Relaxed structures: Sn3Ge2

In Sn3Ge2, one Sn atom in 18 (site 2 of 3) was replaced by Al, Si or Sb. All runs used one cell of 30 atoms, in which the atoms and the lattice relaxed.

Sn3Ge2 (F222), relaxed in r2SCAN:
{"group": "F222", "cell": {"a": 6.214, "b": 6.215, "c": 31.163}, "sites": [["Ge", "4a", 0, 0, 0], ["Ge", "4d", 0.25, 0.25, 0.75], ["Ge", "8h", 0.25, 0.25, 0.1527], ["Sn", "8g", 0, 0, 0.2014], ["Sn", "8g", 0, 0, 0.3958], ["Sn", "8h", 0.25, 0.25, 0.5486]]}

Sn3Ge2 (F222), relaxed in PBEsol:
{"group": "F222", "cell": {"a": 6.196, "b": 6.199, "c": 31.088}, "sites": [["Ge", "4a", 0, 0, 0], ["Ge", "4d", 0.25, 0.25, 0.75], ["Ge", "8h", 0.25, 0.25, 0.1527], ["Sn", "8g", 0, 0, 0.2014], ["Sn", "8g", 0, 0, 0.3958], ["Sn", "8h", 0.25, 0.25, 0.5486]]}

Al substituting for Sn (site 2 of 3) in Sn3Ge2 (F222), 1 in 18, relaxed in r2SCAN:
30
Lattice="4.3678 -4.3562 0 -4.3734 -8.718 0 -2.1839 2.1781 -15.5883" pbc="T T T"
Ge -6.529 -6.539 -15.553
Ge -2.215 -2.181 -15.553
Ge -2.188 -6.538 -15.533
Sn -0.001 -2.179 -14.074
Sn -0.009 -6.661 -13.999
Sn -4.366 -6.415 -13.999
Sn -4.352 -8.69 -12.327
Al -4.372 -4.36 -12.278
Sn -0.023 -4.386 -12.327
Ge -2.103 -8.711 -10.912
Ge -2.272 -4.365 -10.912
Ge -2.185 -0.001 -10.84
Sn -2.188 -6.538 -9.361
Sn -2.191 -10.866 -9.342
Sn -2.184 -2.211 -9.342
Ge -4.368 -6.538 -7.824
Ge -0.008 -6.538 -7.824
Ge -0.001 -2.179 -7.817
Sn -4.375 -8.715 -6.3
Sn -0.004 -8.716 -6.3
Sn 0 -4.361 -6.3
Ge -2.19 -8.714 -4.763
Ge -2.185 -4.362 -4.763
Ge 2.183 -4.357 -4.765
Sn 2.184 -6.536 -3.253
Sn 2.182 -2.178 -3.253
Sn -2.188 -6.538 -3.24
Sn -0.014 -10.888 -1.483
Sn 0.007 -6.544 -1.483
Sn -0.001 -2.179 -1.487

Al substituting for Sn (site 2 of 3) in Sn3Ge2 (F222), 1 in 18, relaxed in PBEsol:
30
Lattice="4.3554 -4.3437 0 -4.3618 -8.6939 0 -2.1777 2.1718 -15.5452" pbc="T T T"
Ge -6.51 -6.521 -15.509
Ge -2.182 -6.52 -15.488
Ge -2.209 -2.175 -15.509
Sn -0.009 -6.647 -13.96
Sn -4.355 -6.393 -13.96
Sn -0.001 -2.173 -14.035
Sn -4.343 -8.664 -12.297
Sn -0.021 -4.376 -12.297
Al -4.36 -4.348 -12.242
Ge -2.101 -8.686 -10.883
Ge -2.263 -4.354 -10.883
Ge -2.179 -0.001 -10.811
Sn -2.188 -10.834 -9.318
Sn -2.182 -6.52 -9.335
Sn -2.176 -2.206 -9.318
Ge -4.357 -6.519 -7.805
Ge -0.007 -6.52 -7.805
Ge -0.001 -2.173 -7.795
Sn -4.363 -8.69 -6.283
Sn -0.004 -8.692 -6.281
Sn -0.001 -4.35 -6.283
Ge 2.177 -4.345 -4.752
Ge -2.185 -8.688 -4.749
Ge -2.179 -4.352 -4.749
Sn -2.182 -6.52 -3.227
Sn 2.178 -6.518 -3.244
Sn 2.175 -2.171 -3.244
Sn -0.017 -10.857 -1.478
Sn 0.008 -6.526 -1.478
Sn -0.001 -2.173 -1.483

Si substituting for Sn (site 2 of 3) in Sn3Ge2 (F222), 1 in 18, relaxed in r2SCAN:
30
Lattice="4.3651 -4.3712 0 -4.3632 -8.7406 0 -2.1825 2.1856 -15.4727" pbc="T T T"
Ge -2.181 -6.556 -15.387
Ge -6.515 -6.529 -15.432
Ge -2.212 -2.211 -15.432
Sn 0 -2.185 -13.976
Sn 0.002 -6.674 -13.851
Sn -4.364 -6.437 -13.851
Sn -4.33 -8.728 -12.25
Si -4.364 -4.37 -12.248
Sn -0.033 -4.383 -12.25
Ge -2.035 -8.745 -10.859
Ge -2.327 -4.367 -10.859
Ge -2.182 0 -10.752
Sn -2.147 -10.905 -9.283
Sn -2.181 -6.556 -9.323
Sn -2.216 -2.206 -9.283
Ge -4.342 -6.57 -7.761
Ge -0.021 -6.541 -7.761
Ge 0 -2.185 -7.797
Sn 0.006 -4.357 -6.253
Sn -0.006 -0.013 -6.253
Sn 0.001 -8.741 -6.249
Ge -2.19 -8.751 -4.724
Ge -2.173 -4.36 -4.724
Ge 2.183 -4.371 -4.726
Sn -2.181 -6.556 -3.21
Sn 2.192 -6.548 -3.207
Sn 2.173 -2.194 -3.207
Sn -0.01 -10.905 -1.47
Sn 0.012 -6.578 -1.47
Sn 0 -2.185 -1.448

Si substituting for Sn (site 2 of 3) in Sn3Ge2 (F222), 1 in 18, relaxed in PBEsol:
30
Lattice="4.3533 -4.3615 0 -4.3498 -8.7195 0 -2.1767 2.1808 -15.4377" pbc="T T T"
Ge -6.493 -6.512 -15.397
Ge -2.209 -2.206 -15.397
Ge -2.174 -6.54 -15.349
Sn 0.001 -2.18 -13.947
Sn 0.003 -6.659 -13.816
Sn -4.351 -6.421 -13.816
Sn -4.316 -8.709 -12.221
Si -4.351 -4.359 -12.221
Sn -0.032 -4.371 -12.221
Ge -2.028 -8.724 -10.836
Ge -2.321 -4.356 -10.836
Ge -2.176 0.001 -10.727
Sn -2.138 -10.877 -9.263
Sn -2.174 -6.54 -9.306
Sn -2.211 -2.203 -9.263
Ge 0.001 -2.18 -7.782
Ge -4.327 -6.554 -7.744
Ge -0.022 -6.526 -7.744
Sn 0.002 -8.721 -6.236
Sn 0.007 -4.346 -6.241
Sn -0.006 -0.015 -6.241
Ge -2.183 -8.731 -4.713
Ge 2.177 -4.361 -4.715
Ge -2.166 -4.349 -4.713
Sn -2.174 -6.54 -3.204
Sn 2.188 -6.532 -3.201
Sn 2.167 -2.189 -3.201
Sn -0.009 -10.877 -1.466
Sn 0.013 -6.564 -1.466
Sn 0.001 -2.18 -1.442

Sb substituting for Sn (site 2 of 3) in Sn3Ge2 (F222), 1 in 18, relaxed in r2SCAN:
30
Lattice="4.4244 -4.3986 0 -4.4239 -8.7967 0 -2.2122 2.1993 -15.6209" pbc="T T T"
Sn -4.433 -6.63 -14.138
Sn 0.01 -6.566 -14.138
Sn 0 -2.199 -14.111
Sb -4.424 -4.398 -12.36
Sn 0.015 -4.394 -12.357
Sn -0.015 -0.004 -12.357
Ge -2.244 -8.802 -10.829
Ge -2.18 -4.393 -10.829
Ge -2.212 0 -10.838
Sn -2.212 -6.598 -9.308
Sn -2.22 -2.185 -9.309
Sn 2.22 -2.213 -9.309
Ge -4.423 -6.599 -7.8
Ge -0.001 -6.596 -7.8
Ge 0 -2.199 -7.811
Sn 0 -8.797 -6.28
Sn 0.002 -4.396 -6.285
Sn -0.002 -0.003 -6.285
Ge -2.216 -8.799 -4.774
Ge -2.207 -4.396 -4.774
Ge 2.212 -4.399 -4.774
Sn -2.212 -6.598 -3.261
Sn 2.22 -6.597 -3.259
Sn 2.205 -2.2 -3.259
Sn -0.004 -10.993 -1.539
Sn 0.005 -6.601 -1.539
Sn 0 -2.199 -1.52
Ge 0 -8.797 -0.013
Ge 0.018 -4.413 -0.013
Ge 4.407 -4.384 -0.013

Sb substituting for Sn (site 2 of 3) in Sn3Ge2 (F222), 1 in 18, relaxed in PBEsol:
30
Lattice="4.4087 -4.3878 0 -4.4069 -8.7737 0 -2.2043 2.1939 -15.574" pbc="T T T"
Sn -4.417 -6.614 -14.094
Sn 0.01 -6.547 -14.094
Sn 0 -2.194 -14.07
Sb -4.407 -4.387 -12.326
Sn 0.014 -4.381 -12.319
Sn -0.014 -0.006 -12.319
Ge -2.23 -8.78 -10.796
Ge -2.176 -4.381 -10.796
Ge -2.204 0 -10.804
Sn -2.203 -6.58 -9.282
Sn -2.214 -2.179 -9.281
Sn 2.215 -2.208 -9.281
Ge -4.404 -6.583 -7.775
Ge -0.002 -6.578 -7.775
Ge 0 -2.194 -7.79
Sn 0.001 -8.774 -6.261
Sn 0.003 -4.383 -6.267
Sn -0.002 -0.004 -6.267
Ge -2.208 -8.778 -4.76
Ge -2.198 -4.383 -4.76
Ge 2.205 -4.387 -4.759
Sn -2.203 -6.58 -3.254
Sn 2.213 -6.58 -3.248
Sn 2.196 -2.195 -3.248
Sn -0.003 -10.963 -1.535
Sn 0.005 -6.585 -1.535
Sn 0 -2.194 -1.512
Ge 0.001 -8.774 -0.013
Ge 0.018 -4.403 -0.014
Ge 4.392 -4.372 -0.014
